Orthorhombic TaSb2PO10 from first principles

TaSb2PO10 was built from TaNb2VO10 (Amm2; itself made from Ta2O5 by substitution) by replacing Nb by Sb, then replacing V by P.

How was it computed?
The geometry is from PBEsol (VASP, 520 eV cutoff) under symmetry constraints. Values from the machine-learned potential PET-OMat-S follow a separate relaxation.

Computing times, on virtual CPUs of a shared server
Method | k-points | One run
PBEsol (VASP) | 4×5×5 | 3.8 min on 1 CPU
PET-OMat-S | n/a | under 1 s on 1 CPU
One run is the wall time to compute the 14-atom cell from scratch, at fixed geometry with those k-points, plus any analysis of its bands, orbitals and charges, which differs between methods.

A machine-learned potential finds that this structure, once disturbed, distorts and gains at least 110 meV per atom. The formation energy's elemental references include orthorhombic P.

Where are the atoms?
The crystal is orthorhombic (Amm2). Its primitive cell in extended XYZ format, in Å:
14
Lattice="0 -6.7422 0 -4.5501 0 3.3553 -4.5501 0 -3.3553" pbc="T T T"
O -8.797 0 0
O -1.501 -4.782 0
O -1.501 -1.96 0
O -2.673 0 -1.564
O -2.673 0 1.564
O -4.682 -3.371 0
O -6.395 -1.344 0
O -6.395 -5.398 0
O -3.188 -3.371 1.902
O -3.188 -3.371 -1.902
P -7.222 0 0
Sb -6.536 -3.371 0
Sb -2.756 -3.371 0
Ta -1.647 0 0

What does the calculation predict?
Property | Method and value
Band gap (eV) | PBEsol gives 1.14
Formation energy (eV/atom) | PBEsol gives −1.764
Volume per atom (Å³) | PBEsol gives 14.70, PET-OMat-S gives 15.12
Harmonic-mean electron mass (m_e) | PBEsol gives 0.482

In PBEsol the gap is indirect; the valence edge is mainly O p; the conduction edge is mainly Sb s and O p.

What is known of its stability?
At 0 K, PET-OMat-S finds it unstable, with imaginary vibration at the zone centre (down to 244i cm⁻¹).